Relaxed structures: LaPtAlO6

One point defect at a time was put into LaPtAlO6: O vacancy; Al interstitial; Pt interstitial. The perfect cell has 27 atoms. Its lattice was held, and the atoms relaxed.

A neutral O vacancy in LaPtAlO6 (P312), 27-atom cell, relaxed in r2SCAN (VASP):
26
Lattice="5.0753 0 5.2131 -2.5376 4.3953 5.2131 -2.5376 -4.3953 5.2131" pbc="T T T"
O 3.003 0.033 3.561
O -1.577 2.832 3.611
O -1.567 -2.886 3.681
La 0.085 -0.13 5.207
O -1.036 1.718 6.585
O -0.856 -1.84 6.715
O -3.154 0.003 6.677
O 1.653 2.771 6.71
O 1.53 -2.805 6.889
O 1.79 0.074 6.881
Pt -0.018 2.791 7.749
Pt -2.507 -1.497 7.758
Al -2.571 1.422 7.795
Al 2.578 1.504 7.81
Pt 2.558 -1.455 7.91
Al 0.04 -2.744 8.035
O -1.739 0.019 8.746
O -1.654 2.668 8.843
O -1.595 -2.803 8.898
O 3.244 0.077 8.906
O 0.948 -1.602 9.083
O 1.161 1.948 9.06
La 2.242 4.288 10.258
La -0.006 0.151 10.428
O 1.611 -2.906 11.995
O 1.587 2.736 11.974

A neutral O vacancy in LaPtAlO6 (P312), 27-atom cell, relaxed in PBEsol (VASP):
26
Lattice="5.0683 0 5.1755 -2.5341 4.3892 5.1755 -2.5341 -4.3892 5.1755" pbc="T T T"
O 3.004 0.023 3.547
O -1.567 2.844 3.584
O -1.584 -2.886 3.667
La 0.092 -0.117 5.163
O -1.03 1.726 6.525
O -3.161 -0.001 6.616
O 1.636 2.773 6.65
O -0.853 -1.811 6.65
O 1.539 -2.804 6.832
O 1.781 0.064 6.835
Pt -2.499 -1.498 7.689
Al -2.576 1.414 7.744
Pt -0.021 2.781 7.703
Al 2.576 1.506 7.757
Pt 2.549 -1.452 7.861
Al 0.04 -2.748 7.967
O -1.73 0.004 8.684
O -1.604 -2.816 8.819
O -1.646 2.657 8.8
O 3.251 0.07 8.852
O 0.944 -1.587 9.019
O 1.169 1.962 9.026
La 2.243 4.255 10.183
La -0.01 0.156 10.356
O 1.616 -2.901 11.889
O 1.583 2.746 11.897

A neutral Al interstitial in LaPtAlO6 (P312), 27-atom cell, relaxed in r2SCAN (VASP):
{"group": "R32", "cell": {"a": 8.791, "c": 15.639}, "sites": [["Al", "3a", 0, 0, 0], ["Al", "9d", 0, 0.6671, 0], ["La", "3b", 0, 0, 0.5], ["La", "6c", 0, 0, 0.1879], ["O", "18f", 0.0843, 0.5495, 0.3977], ["O", "18f", 0.085, 0.5503, 0.0689], ["O", "18f", 0.1033, 0.8908, 0.0641], ["Pt", "9d", 0, 0.3343, 0]]}

A neutral Al interstitial in LaPtAlO6 (P312), 27-atom cell, relaxed in PBEsol (VASP):
{"group": "R32", "cell": {"a": 8.778, "c": 15.527}, "sites": [["Al", "3b", 0, 0, 0.5], ["Al", "9e", 0, 0.666, 0.5], ["La", "3a", 0, 0, 0], ["La", "6c", 0, 0, 0.312], ["O", "18f", 0.0848, 0.5491, 0.8983], ["O", "18f", 0.086, 0.5491, 0.5693], ["O", "18f", 0.104, 0.8909, 0.5649], ["Pt", "9e", 0, 0.3335, 0.5]]}

A neutral Pt interstitial in LaPtAlO6 (P312), 27-atom cell, relaxed in r2SCAN (VASP):
{"group": "R32", "cell": {"a": 8.791, "c": 15.639}, "sites": [["Al", "9e", 0, 0.6628, 0.5], ["La", "3a", 0, 0, 0], ["La", "6c", 0, 0, 0.3103], ["O", "18f", 0.0835, 0.5497, 0.899], ["O", "18f", 0.086, 0.5533, 0.5703], ["O", "18f", 0.1065, 0.5557, 0.2327], ["Pt", "3b", 0, 0, 0.5], ["Pt", "9e", 0, 0.3404, 0.5]]}

A neutral Pt interstitial in LaPtAlO6 (P312), 27-atom cell, relaxed in PBEsol (VASP):
{"group": "R32", "cell": {"a": 8.778, "c": 15.527}, "sites": [["Al", "9e", 0, 0.6619, 0.5], ["La", "3a", 0, 0, 0], ["La", "6c", 0, 0, 0.3104], ["O", "18f", 0.0843, 0.5492, 0.8994], ["O", "18f", 0.0867, 0.5523, 0.5709], ["O", "18f", 0.107, 0.5552, 0.2331], ["Pt", "3b", 0, 0, 0.5], ["Pt", "9e", 0, 0.3396, 0.5]]}
